Relaxed structures: Mo3Ir

The amount of Pb in Mo3Ir was varied, by putting it in place of one Ir atom in cells of 64, 32 and 16 atoms. In each cell the atoms and the lattice relaxed.

Mo3Ir (Pm-3n), relaxed in rev-vdW-DF2 (VASP):
{"group": "Pm-3n", "cell": {"a": 4.968}, "sites": [["Ir", "2a", 0, 0, 0], ["Mo", "6c", 0, 0.5, 0.25]]}

Mo3Ir (Pm-3n), relaxed in r2SCAN+rVV10 (VASP):
{"group": "Pm-3n", "cell": {"a": 4.966}, "sites": [["Ir", "2a", 0, 0, 0], ["Mo", "6c", 0, 0.5, 0.25]]}

Pb substituting for Ir in Mo3Ir (Pm-3n), 6.25% Pb, relaxed in r2SCAN (our DFT code):
{"group": "Pm-3", "cell": {"a": 9.96}, "sites": [["Ir", "1b", 0.5, 0.5, 0.5], ["Ir", "3c", 0, 0.5, 0.5], ["Ir", "3d", 0, 0, 0.5], ["Ir", "8i", 0.2508, 0.2508, 0.2508], ["Mo", "12j", 0, 0.2501, 0.3755], ["Mo", "12j", 0, 0.2563, 0.1284], ["Mo", "12k", 0.1252, 0.5, 0.25], ["Mo", "12k", 0.2501, 0.3761, 0.5], ["Pb", "1a", 0, 0, 0]]}

Pb substituting for Ir in Mo3Ir (Pm-3n), 6.25% Pb, relaxed in PBEsol (our DFT code):
{"group": "Pm-3", "cell": {"a": 9.905}, "sites": [["Ir", "1b", 0.5, 0.5, 0.5], ["Ir", "3c", 0, 0.5, 0.5], ["Ir", "3d", 0, 0, 0.5], ["Ir", "8i", 0.2505, 0.2505, 0.2505], ["Mo", "12j", 0, 0.2505, 0.3757], ["Mo", "12j", 0, 0.2566, 0.1276], ["Mo", "12k", 0.1253, 0.5, 0.2501], ["Mo", "12k", 0.2502, 0.3759, 0.5], ["Pb", "1a", 0, 0, 0]]}

Pb substituting for Ir in Mo3Ir (Pm-3n), 6.25% Pb, relaxed in HSE06 (our DFT code):
{"group": "Pm-3", "cell": {"a": 9.909}, "sites": [["Ir", "1b", 0.5, 0.5, 0.5], ["Ir", "3c", 0, 0.5, 0.5], ["Ir", "3d", 0, 0, 0.5], ["Ir", "8i", 0.2514, 0.2514, 0.2514], ["Mo", "12j", 0, 0.249, 0.375], ["Mo", "12j", 0, 0.2556, 0.1297], ["Mo", "12k", 0.1253, 0.5, 0.2501], ["Mo", "12k", 0.2496, 0.3765, 0.5], ["Pb", "1a", 0, 0, 0]]}

Pb substituting for Ir in Mo3Ir (Pm-3n), 6.25% Pb, relaxed in HSEsol (our DFT code):
{"group": "Pm-3", "cell": {"a": 9.852}, "sites": [["Ir", "1b", 0.5, 0.5, 0.5], ["Ir", "3c", 0, 0.5, 0.5], ["Ir", "3d", 0, 0, 0.5], ["Ir", "8i", 0.2513, 0.2513, 0.2513], ["Mo", "12j", 0, 0.2492, 0.3752], ["Mo", "12j", 0, 0.2555, 0.1292], ["Mo", "12k", 0.1252, 0.5, 0.25], ["Mo", "12k", 0.2496, 0.3765, 0.5], ["Pb", "1a", 0, 0, 0]]}

Pb substituting for Ir in Mo3Ir (Pm-3n), 12.5% Pb, relaxed in r2SCAN (our DFT code):
{"group": "Im-3", "cell": {"a": 9.982}, "sites": [["Ir", "6b", 0, 0, 0.5], ["Ir", "8c", 0.25, 0.25, 0.25], ["Mo", "24g", 0, 0.1277, 0.2558], ["Mo", "24g", 0, 0.3748, 0.2499], ["Pb", "2a", 0, 0, 0]]}

Pb substituting for Ir in Mo3Ir (Pm-3n), 12.5% Pb, relaxed in PBEsol (our DFT code):
{"group": "Im-3", "cell": {"a": 9.926}, "sites": [["Ir", "6b", 0, 0, 0.5], ["Ir", "8c", 0.25, 0.25, 0.25], ["Mo", "24g", 0, 0.1269, 0.2561], ["Mo", "24g", 0, 0.3752, 0.2503], ["Pb", "2a", 0, 0, 0]]}

Pb substituting for Ir in Mo3Ir (Pm-3n), 12.5% Pb, relaxed in HSE06 (our DFT code):
{"group": "Im-3", "cell": {"a": 9.93}, "sites": [["Ir", "6b", 0, 0, 0.5], ["Ir", "8c", 0.25, 0.25, 0.25], ["Mo", "24g", 0, 0.1293, 0.2552], ["Mo", "24g", 0, 0.374, 0.2481], ["Pb", "2a", 0, 0, 0]]}

Pb substituting for Ir in Mo3Ir (Pm-3n), 12.5% Pb, relaxed in HSEsol (our DFT code):
{"group": "Im-3", "cell": {"a": 9.872}, "sites": [["Ir", "6b", 0, 0, 0.5], ["Ir", "8c", 0.25, 0.25, 0.25], ["Mo", "24g", 0, 0.1287, 0.255], ["Mo", "24g", 0, 0.3743, 0.2483], ["Pb", "2a", 0, 0, 0]]}

Pb substituting for Ir in Mo3Ir (Pm-3n), 25% Pb, relaxed in r2SCAN (our DFT code):
{"group": "Fm-3", "cell": {"a": 10.033}, "sites": [["Ir", "4b", 0, 0, 0.5], ["Ir", "8c", 0.25, 0.25, 0.25], ["Mo", "48h", 0, 0.2441, 0.372], ["Pb", "4a", 0, 0, 0]]}

Pb substituting for Ir in Mo3Ir (Pm-3n), 25% Pb, relaxed in PBEsol (our DFT code):
{"group": "Fm-3", "cell": {"a": 9.974}, "sites": [["Ir", "4b", 0, 0, 0.5], ["Ir", "8c", 0.25, 0.25, 0.25], ["Mo", "48h", 0, 0.244, 0.3729], ["Pb", "4a", 0, 0, 0]]}

Pb substituting for Ir in Mo3Ir (Pm-3n), 25% Pb, relaxed in rev-vdW-DF2 (VASP):
{"group": "Fm-3", "cell": {"a": 10.032}, "sites": [["Ir", "4b", 0, 0, 0.5], ["Ir", "8c", 0.25, 0.25, 0.25], ["Mo", "48h", 0, 0.2439, 0.3727], ["Pb", "4a", 0, 0, 0]]}

Pb substituting for Ir in Mo3Ir (Pm-3n), 25% Pb, relaxed in r2SCAN+rVV10 (VASP):
{"group": "Fm-3", "cell": {"a": 10.025}, "sites": [["Ir", "4b", 0, 0, 0.5], ["Ir", "8c", 0.25, 0.25, 0.25], ["Mo", "48h", 0, 0.2443, 0.3723], ["Pb", "4a", 0, 0, 0]]}

Pb substituting for Ir in Mo3Ir (Pm-3n), 25% Pb, relaxed in HSE06 (our DFT code):
{"group": "Fm-3", "cell": {"a": 9.979}, "sites": [["Ir", "4b", 0, 0, 0.5], ["Ir", "8c", 0.25, 0.25, 0.25], ["Mo", "48h", 0, 0.2444, 0.3711], ["Pb", "4a", 0, 0, 0]]}

Pb substituting for Ir in Mo3Ir (Pm-3n), 25% Pb, relaxed in HSEsol (our DFT code):
{"group": "Fm-3", "cell": {"a": 9.919}, "sites": [["Ir", "4b", 0, 0, 0.5], ["Ir", "8c", 0.25, 0.25, 0.25], ["Mo", "48h", 0, 0.2446, 0.3714], ["Pb", "4a", 0, 0, 0]]}

Pb substituting for Ir in Mo3Ir (Pm-3n), 25% Pb, relaxed in BLYP (SIESTA):
{"group": "Fm-3", "cell": {"a": 10.245}, "sites": [["Ir", "4b", 0, 0, 0.5], ["Ir", "8c", 0.25, 0.25, 0.25], ["Mo", "48h", 0, 0.242, 0.3713], ["Pb", "4a", 0, 0, 0]]}
